CdNSe2S (P-1)

CdNSe2S was modelled from CdPSe3 (R-3) by replacing P by N, then replacing 33.3% of the Se by S in an ordered pattern.

r2SCAN+D3(BJ): meta-GGA DFT, gave the structure
HSE06+D3(BJ): hybrid DFT, relaxed for itself
rVV10: plane-wave DFT, relaxed for itself

Computing times, on virtual CPUs of a shared AMD EPYC server
Method | k-points | One run
r2SCAN+D3(BJ) | 6×6×6 | 2.6 min on 1 CPU
rVV10 | 6×6×6 | 1.7 min on 1 CPU
r2SCAN | 6×6×6 | 3.8 min on 2 CPUs
HSE06+D3(BJ) | 6×6×6 | 69 s on 8 CPUs
One run is the wall time to compute the 10-atom cell from scratch, at fixed geometry with those k-points, plus any analysis of its bands, orbitals and charges, which differs between methods.

The formation energy's elemental references include the S8 molecule. HSE06+D3(BJ): In tests on layered crystals, this functional made a layer's own lattice about 1% too small, and put the layers about 3% too close. HSE06+D3(BJ) tends to make a metal's bands too wide and its moments too large, so a GGA is often nearer to measurement. The density of states is a broadened average over interpolated bands, and can be 20% or more from the value at the Fermi level itself.

The crystal is triclinic (P-1). Its primitive cell in POSCAR format:
CdNSe2S
1.0
3.0174 1.6962 6.4474
-3.0049 1.6835 6.4449
-0.0043 -3.4654 6.4698
N Se S Cd
2 4 2 2
Direct
0.5863 0.5641 0.5866
0.4137 0.4359 0.4134
0.7324 0.1498 0.3396
0.2676 0.8502 0.6604
0.1338 0.351 0.7488
0.8662 0.649 0.2512
0.3456 0.7335 0.1624
0.6544 0.2665 0.8376
0.7924 0.8183 0.8104
0.2076 0.1817 0.1896

Property | r2SCAN+D3(BJ) | HSE06+D3(BJ) | rVV10
Formation energy (eV/atom) | 0.149 | 0.183 | 0.174
Volume per atom (Å³) | 20.04 | 19.11 | 21.00
Bulk modulus (GPa) | n/a | n/a | 41
Density of states within 0.4 eV of E_F (states/eV per atom) | 0.18 | 0.14 | 0.21
Shear modulus (GPa) | n/a | n/a | 14

It has no band gap in r2SCAN+D3(BJ), and the states at the Fermi level are mainly Se p, N p and S p. It has none in HSE06+D3(BJ) either.

At 0 K, r2SCAN+D3(BJ) finds no imaginary vibration at the zone centre. In r2SCAN+D3(BJ) it is unstable against its elements.